Relaxed structures: MgI2

In MgI2, one I atom in 24 (site 3 of 6) was replaced by S, Se or Te. All runs used one cell of 36 atoms, in which the atoms and the lattice relaxed.

MgI2 (P3m1), relaxed in r2SCAN+D3(BJ):
{"group": "P3m1", "cell": {"a": 4.154, "c": 20.723}, "sites": [["I", "1a", 0, 0, 0.7438], ["I", "1b", "1/3", "2/3", 0.0772], ["I", "1b", "1/3", "2/3", 0.4103], ["I", "1c", "2/3", "1/3", 0.2494], ["I", "1c", "2/3", "1/3", 0.5829], ["I", "1c", "2/3", "1/3", 0.9164], ["Mg", "1a", 0, 0, 0.3299], ["Mg", "1a", 0, 0, 0.9968], ["Mg", "1b", "1/3", "2/3", 0.6634]]}

MgI2 (P3m1), relaxed in rVV10:
{"group": "P3m1", "cell": {"a": 4.196, "c": 20.468}, "sites": [["I", "1a", 0, 0, 0.2541], ["I", "1b", "1/3", "2/3", 0.5877], ["I", "1b", "1/3", "2/3", 0.9206], ["I", "1c", "2/3", "1/3", 0.0856], ["I", "1c", "2/3", "1/3", 0.4192], ["I", "1c", "2/3", "1/3", 0.7527], ["Mg", "1a", 0, 0, 0.0031], ["Mg", "1a", 0, 0, 0.6702], ["Mg", "1b", "1/3", "2/3", 0.3366]]}

MgI2 (P3m1), relaxed in r2SCAN+D4:
{"group": "P3m1", "cell": {"a": 4.166, "c": 20.927}, "sites": [["I", "1a", 0, 0, 0.7429], ["I", "1b", "1/3", "2/3", 0.0764], ["I", "1b", "1/3", "2/3", 0.4095], ["I", "1c", "2/3", "1/3", 0.2503], ["I", "1c", "2/3", "1/3", 0.5837], ["I", "1c", "2/3", "1/3", 0.9172], ["Mg", "1a", 0, 0, 0.3299], ["Mg", "1a", 0, 0, 0.9968], ["Mg", "1b", "1/3", "2/3", 0.6634]]}

S substituting for I (site 3 of 6) in MgI2 (P3m1), 1 in 24, spin-polarized, relaxed in r2SCAN+D3(BJ):
{"group": "P3m1", "cell": {"a": 8.29, "c": 20.645}, "sites": [["I", "1a", 0, 0, 0.0785], ["I", "1b", "1/3", "2/3", 0.7431], ["I", "1c", "2/3", "1/3", 0.2539], ["I", "1c", "2/3", "1/3", 0.5822], ["I", "1c", "2/3", "1/3", 0.9169], ["I", "3d", 0.0027, 0.5014, 0.4131], ["I", "3d", 0.1659, 0.3318, 0.5818], ["I", "3d", 0.1667, 0.3335, 0.9169], ["I", "3d", 0.168, 0.336, 0.2494], ["I", "3d", 0.3336, 0.1668, 0.7438], ["I", "3d", 0.5001, 0.0002, 0.0786], ["Mg", "1a", 0, 0, 0.6633], ["Mg", "1b", "1/3", "2/3", 0.3307], ["Mg", "1b", "1/3", "2/3", 0.9979], ["Mg", "3d", 0.3287, 0.1643, 0.3341], ["Mg", "3d", 0.3333, 0.1666, 0.9978], ["Mg", "3d", 0.5001, 0.0003, 0.6626], ["S", "1a", 0, 0, 0.3798]]}

S substituting for I (site 3 of 6) in MgI2 (P3m1), 1 in 24, spin-polarized, relaxed in rVV10:
{"group": "P3m1", "cell": {"a": 8.375, "c": 20.341}, "sites": [["I", "1a", 0, 0, 0.0808], ["I", "1b", "1/3", "2/3", 0.7449], ["I", "1c", "2/3", "1/3", 0.2531], ["I", "1c", "2/3", "1/3", 0.5797], ["I", "1c", "2/3", "1/3", 0.9149], ["I", "3d", 0.0039, 0.5019, 0.4151], ["I", "3d", 0.1655, 0.3309, 0.5792], ["I", "3d", 0.1669, 0.3337, 0.9148], ["I", "3d", 0.1684, 0.3367, 0.2466], ["I", "3d", 0.3338, 0.1669, 0.7458], ["I", "3d", 0.5002, 0.0004, 0.0811], ["Mg", "1a", 0, 0, 0.6632], ["Mg", "1b", "1/3", "2/3", 0.3299], ["Mg", "1b", "1/3", "2/3", 0.9984], ["Mg", "3d", 0.3245, 0.1622, 0.3353], ["Mg", "3d", 0.3331, 0.1666, 0.998], ["Mg", "3d", 0.5001, 0.0003, 0.6621], ["S", "1a", 0, 0, 0.382]]}

S substituting for I (site 3 of 6) in MgI2 (P3m1), 1 in 24, spin-polarized, relaxed in r2SCAN+D4:
{"group": "P3m1", "cell": {"a": 8.312, "c": 20.859}, "sites": [["I", "1a", 0, 0, 0.0777], ["I", "1b", "1/3", "2/3", 0.7425], ["I", "1c", "2/3", "1/3", 0.2545], ["I", "1c", "2/3", "1/3", 0.5831], ["I", "1c", "2/3", "1/3", 0.9178], ["I", "3d", 0.0027, 0.5013, 0.4122], ["I", "3d", 0.1661, 0.3321, 0.5828], ["I", "3d", 0.1667, 0.3335, 0.9178], ["I", "3d", 0.1682, 0.3363, 0.25], ["I", "3d", 0.3336, 0.1668, 0.7431], ["I", "3d", 0.5001, 0.0002, 0.0778], ["Mg", "1a", 0, 0, 0.6634], ["Mg", "1b", "1/3", "2/3", 0.3307], ["Mg", "1b", "1/3", "2/3", 0.998], ["Mg", "3d", 0.3288, 0.1644, 0.3338], ["Mg", "3d", 0.3333, 0.1666, 0.9978], ["Mg", "3d", 0.5001, 0.0003, 0.6628], ["S", "1a", 0, 0, 0.3786]]}

Se substituting for I (site 3 of 6) in MgI2 (P3m1), 1 in 24, spin-polarized, relaxed in r2SCAN+D3(BJ):
{"group": "P3m1", "cell": {"a": 8.311, "c": 20.605}, "sites": [["I", "1a", 0, 0, 0.0782], ["I", "1b", "1/3", "2/3", 0.7428], ["I", "1c", "2/3", "1/3", 0.2522], ["I", "1c", "2/3", "1/3", 0.582], ["I", "1c", "2/3", "1/3", 0.9166], ["I", "3d", 0.0022, 0.5011, 0.4132], ["I", "3d", 0.1659, 0.3317, 0.5815], ["I", "3d", 0.1667, 0.3334, 0.9165], ["I", "3d", 0.1677, 0.3353, 0.25], ["I", "3d", 0.3336, 0.1668, 0.7435], ["I", "3d", 0.5, 0.0001, 0.0783], ["Mg", "1a", 0, 0, 0.6631], ["Mg", "1b", "1/3", "2/3", 0.331], ["Mg", "1b", "1/3", "2/3", 0.9976], ["Mg", "3d", 0.3333, 0.1666, 0.9975], ["Mg", "3d", 0.3352, 0.1676, 0.3338], ["Mg", "3d", 0.5002, 0.0003, 0.6623], ["Se", "1a", 0, 0, 0.3869]]}

Se substituting for I (site 3 of 6) in MgI2 (P3m1), 1 in 24, spin-polarized, relaxed in rVV10:
{"group": "P3m1", "cell": {"a": 8.397, "c": 20.31}, "sites": [["I", "1a", 0, 0, 0.0805], ["I", "1b", "1/3", "2/3", 0.7444], ["I", "1c", "2/3", "1/3", 0.2512], ["I", "1c", "2/3", "1/3", 0.5794], ["I", "1c", "2/3", "1/3", 0.9147], ["I", "3d", 0.0035, 0.5017, 0.4152], ["I", "3d", 0.1653, 0.3307, 0.5788], ["I", "3d", 0.1668, 0.3336, 0.9146], ["I", "3d", 0.1678, 0.3355, 0.2473], ["I", "3d", 0.3338, 0.1669, 0.7454], ["I", "3d", 0.5001, 0.0002, 0.0808], ["Mg", "1a", 0, 0, 0.6629], ["Mg", "1b", "1/3", "2/3", 0.3301], ["Mg", "1b", "1/3", "2/3", 0.998], ["Mg", "3d", 0.3325, 0.1662, 0.3348], ["Mg", "3d", 0.3332, 0.1666, 0.9978], ["Mg", "3d", 0.5002, 0.0004, 0.6618], ["Se", "1a", 0, 0, 0.3897]]}

Se substituting for I (site 3 of 6) in MgI2 (P3m1), 1 in 24, spin-polarized, relaxed in r2SCAN+D4:
{"group": "P3m1", "cell": {"a": 8.333, "c": 20.818}, "sites": [["I", "1a", 0, 0, 0.0775], ["I", "1b", "1/3", "2/3", 0.7421], ["I", "1c", "2/3", "1/3", 0.2528], ["I", "1c", "2/3", "1/3", 0.5828], ["I", "1c", "2/3", "1/3", 0.9176], ["I", "3d", 0.0022, 0.5011, 0.4123], ["I", "3d", 0.166, 0.3321, 0.5825], ["I", "3d", 0.1667, 0.3334, 0.9175], ["I", "3d", 0.1678, 0.3355, 0.2506], ["I", "3d", 0.3336, 0.1668, 0.7427], ["I", "3d", 0.5, 0, 0.0776], ["Mg", "1a", 0, 0, 0.6631], ["Mg", "1b", "1/3", "2/3", 0.3308], ["Mg", "1b", "1/3", "2/3", 0.9976], ["Mg", "3d", 0.3333, 0.1666, 0.9976], ["Mg", "3d", 0.3353, 0.1677, 0.3335], ["Mg", "3d", 0.5002, 0.0003, 0.6625], ["Se", "1a", 0, 0, 0.3857]]}

Te substituting for I (site 3 of 6) in MgI2 (P3m1), 1 in 24, spin-polarized, relaxed in r2SCAN+D3(BJ):
{"group": "P3m1", "cell": {"a": 8.279, "c": 20.793}, "sites": [["I", "1a", 0, 0, 0.0768], ["I", "1b", "1/3", "2/3", 0.7443], ["I", "1c", "2/3", "1/3", 0.2509], ["I", "1c", "2/3", "1/3", 0.5833], ["I", "1c", "2/3", "1/3", 0.916], ["I", "3d", 0.0014, 0.5007, 0.4107], ["I", "3d", 0.1667, 0.3334, 0.9161], ["I", "3d", 0.1668, 0.3336, 0.5834], ["I", "3d", 0.1679, 0.3358, 0.2481], ["I", "3d", 0.3333, 0.1666, 0.7441], ["I", "3d", 0.5001, 0.0002, 0.0768], ["Mg", "1a", 0, 0, 0.6636], ["Mg", "1b", "1/3", "2/3", 0.3296], ["Mg", "1b", "1/3", "2/3", 0.9965], ["Mg", "3d", 0.0002, 0.5001, 0.6638], ["Mg", "3d", 0.3275, 0.1637, 0.3292], ["Mg", "3d", 0.3334, 0.1667, 0.9964], ["Te", "1a", 0, 0, 0.4138]]}

Te substituting for I (site 3 of 6) in MgI2 (P3m1), 1 in 24, spin-polarized, relaxed in rVV10:
{"group": "P3m1", "cell": {"a": 8.352, "c": 20.595}, "sites": [["I", "1a", 0, 0, 0.0789], ["I", "1b", "1/3", "2/3", 0.7467], ["I", "1c", "2/3", "1/3", 0.2492], ["I", "1c", "2/3", "1/3", 0.5815], ["I", "1c", "2/3", "1/3", 0.9141], ["I", "3d", 0.0017, 0.5008, 0.4126], ["I", "3d", 0.1667, 0.3334, 0.9143], ["I", "3d", 0.1669, 0.3339, 0.5817], ["I", "3d", 0.1683, 0.3366, 0.2452], ["I", "3d", 0.3332, 0.1666, 0.7463], ["I", "3d", 0.5002, 0.0005, 0.0789], ["Mg", "1a", 0, 0, 0.6638], ["Mg", "1b", "1/3", "2/3", 0.3292], ["Mg", "1b", "1/3", "2/3", 0.9968], ["Mg", "3d", 0.0003, 0.5001, 0.6641], ["Mg", "3d", 0.3245, 0.1623, 0.3284], ["Mg", "3d", 0.3334, 0.1667, 0.9965], ["Te", "1a", 0, 0, 0.4163]]}

Te substituting for I (site 3 of 6) in MgI2 (P3m1), 1 in 24, spin-polarized, relaxed in r2SCAN+D4:
{"group": "P3m1", "cell": {"a": 8.303, "c": 20.996}, "sites": [["I", "1a", 0, 0, 0.0761], ["I", "1b", "1/3", "2/3", 0.7434], ["I", "1c", "2/3", "1/3", 0.2517], ["I", "1c", "2/3", "1/3", 0.584], ["I", "1c", "2/3", "1/3", 0.9169], ["I", "3d", 0.0014, 0.5007, 0.4099], ["I", "3d", 0.1667, 0.3334, 0.917], ["I", "3d", 0.1668, 0.3335, 0.5841], ["I", "3d", 0.1679, 0.3358, 0.2489], ["I", "3d", 0.3333, 0.1666, 0.7432], ["I", "3d", 0.5001, 0.0002, 0.0761], ["Mg", "1a", 0, 0, 0.6635], ["Mg", "1b", "1/3", "2/3", 0.3296], ["Mg", "1b", "1/3", "2/3", 0.9966], ["Mg", "3d", 0.0002, 0.5001, 0.6637], ["Mg", "3d", 0.3276, 0.1638, 0.3292], ["Mg", "3d", 0.3334, 0.1667, 0.9965], ["Te", "1a", 0, 0, 0.4129]]}
